Relaxed structures: BaCaTe2

In BaCaTe2, a fraction x of the Ba atoms was replaced by Pb. Every composition used one cell of 16 atoms with 4 of these sites, and the atoms and the lattice relaxed.

BaCaTe2 (P4/mmm), relaxed in HSE06 (VASP):
{"group": "P4/mmm", "cell": {"a": 4.781, "c": 6.756}, "sites": [["Ba", "1a", 0, 0, 0], ["Ca", "1d", 0.5, 0.5, 0.5], ["Te", "1b", 0, 0, 0.5], ["Te", "1c", 0.5, 0.5, 0]]}

Ba3PbCa4Te8 (I4/mmm), relaxed in PBEsol (Quantum ESPRESSO):
{"group": "I4/mmm", "cell": {"a": 9.339, "c": 13.195}, "sites": [["Ba", "2b", 0, 0, 0.5], ["Ba", "4c", 0, 0.5, 0], ["Ca", "8f", 0.25, 0.25, 0.25], ["Pb", "2a", 0, 0, 0], ["Te", "4d", 0, 0.5, 0.25], ["Te", "4e", 0, 0, 0.2435], ["Te", "8h", 0.2437, 0.2437, 0]]}

Ba3PbCa4Te8 (I4/mmm), relaxed in r2SCAN (VASP):
{"group": "I4/mmm", "cell": {"a": 9.478, "c": 13.394}, "sites": [["Ba", "2b", 0, 0, 0.5], ["Ba", "4c", 0, 0.5, 0], ["Ca", "8f", 0.25, 0.25, 0.25], ["Pb", "2a", 0, 0, 0], ["Te", "4d", 0, 0.5, 0.25], ["Te", "4e", 0, 0, 0.2438], ["Te", "8h", 0.2439, 0.2439, 0]]}

BaPbCa2Te4 (P4/mmm), relaxed in HSE06 (VASP):
{"group": "P4/mmm", "cell": {"a": 6.617, "c": 6.616}, "sites": [["Ba", "1c", 0.5, 0.5, 0], ["Ca", "2e", 0, 0.5, 0.5], ["Pb", "1a", 0, 0, 0], ["Te", "1b", 0, 0, 0.5], ["Te", "1d", 0.5, 0.5, 0.5], ["Te", "2f", 0, 0.5, 0]]}

BaPbCa2Te4 (P4/mmm), relaxed in PBEsol (Quantum ESPRESSO):
{"group": "P4/mmm", "cell": {"a": 6.536, "c": 6.532}, "sites": [["Ba", "1c", 0.5, 0.5, 0], ["Ca", "2e", 0, 0.5, 0.5], ["Pb", "1a", 0, 0, 0], ["Te", "1b", 0, 0, 0.5], ["Te", "1d", 0.5, 0.5, 0.5], ["Te", "2f", 0, 0.5, 0]]}

BaPbCa2Te4 (P4/mmm), relaxed in r2SCAN (VASP):
{"group": "P4/mmm", "cell": {"a": 6.632, "c": 6.63}, "sites": [["Ba", "1c", 0.5, 0.5, 0], ["Ca", "2e", 0, 0.5, 0.5], ["Pb", "1a", 0, 0, 0], ["Te", "1b", 0, 0, 0.5], ["Te", "1d", 0.5, 0.5, 0.5], ["Te", "2f", 0, 0.5, 0]]}

BaPb3Ca4Te8 (I4/mmm), relaxed in PBEsol (Quantum ESPRESSO):
{"group": "I4/mmm", "cell": {"a": 9.126, "c": 12.905}, "sites": [["Ba", "2b", 0, 0, 0.5], ["Ca", "8f", 0.25, 0.25, 0.25], ["Pb", "2a", 0, 0, 0], ["Pb", "4c", 0, 0.5, 0], ["Te", "4d", 0, 0.5, 0.25], ["Te", "4e", 0, 0, 0.2436], ["Te", "8h", 0.2434, 0.2434, 0]]}

BaPb3Ca4Te8 (I4/mmm), relaxed in r2SCAN (VASP):
{"group": "I4/mmm", "cell": {"a": 9.261, "c": 13.098}, "sites": [["Ba", "2b", 0, 0, 0.5], ["Ca", "8f", 0.25, 0.25, 0.25], ["Pb", "2a", 0, 0, 0], ["Pb", "4c", 0, 0.5, 0], ["Te", "4d", 0, 0.5, 0.25], ["Te", "4e", 0, 0, 0.2438], ["Te", "8h", 0.2436, 0.2436, 0]]}

PbCaTe2 (P4/mmm), relaxed in HSE06 (VASP):
{"group": "P4/mmm", "cell": {"a": 4.565, "c": 6.462}, "sites": [["Ca", "1d", 0.5, 0.5, 0.5], ["Pb", "1a", 0, 0, 0], ["Te", "1b", 0, 0, 0.5], ["Te", "1c", 0.5, 0.5, 0]]}
